Relaxed structures: Pb2ZnSe3

In Pb2ZnSe3, every Pb atom was replaced by Cd, Sn or Eu. Each began in the structure of Pb2ZnSe3, and the atoms and the lattice relaxed within its symmetry.

Pb2ZnSe3 (I4/mmm), unstable to distortion according to a learned potential, relaxed in rev-vdW-DF2 (VASP):
{"group": "I4/mmm", "cell": {"a": 4.281, "c": 17.37}, "sites": [["Pb", "4e", 0, 0, 0.1632], ["Se", "2a", 0, 0, 0], ["Se", "4e", 0, 0, 0.3555], ["Zn", "2b", 0, 0, 0.5]]}

Pb2ZnSe3 (I4/mmm), unstable to distortion according to a learned potential, relaxed in optB88-vdW (SIESTA):
{"group": "I4/mmm", "cell": {"a": 4.306, "c": 17.537}, "sites": [["Pb", "4e", 0, 0, 0.1638], ["Se", "2a", 0, 0, 0], ["Se", "4e", 0, 0, 0.3557], ["Zn", "2b", 0, 0, 0.5]]}

Cd2ZnSe3 (I4/mmm), unstable to distortion according to a learned potential, relaxed in rev-vdW-DF2 (VASP):
{"group": "I4/mmm", "cell": {"a": 3.968, "c": 16.712}, "sites": [["Cd", "4e", 0, 0, 0.1667], ["Se", "2a", 0, 0, 0], ["Se", "4e", 0, 0, 0.3398], ["Zn", "2b", 0, 0, 0.5]]}

Sn2ZnSe3 (I4/mmm), unstable to distortion according to a learned potential, relaxed in optB88-vdW (SIESTA):
{"group": "I4/mmm", "cell": {"a": 4.237, "c": 17.379}, "sites": [["Se", "2a", 0, 0, 0], ["Se", "4e", 0, 0, 0.3538], ["Sn", "4e", 0, 0, 0.1619], ["Zn", "2b", 0, 0, 0.5]]}

Sn2ZnSe3 (I4/mmm), held on the lattice of Pb2ZnSe3, relaxed in rev-vdW-DF2 (VASP):
{"group": "I4/mmm", "cell": {"a": 4.281, "c": 17.37}, "sites": [["Se", "2a", 0, 0, 0], ["Se", "4e", 0, 0, 0.355], ["Sn", "4e", 0, 0, 0.1588], ["Zn", "2b", 0, 0, 0.5]]}
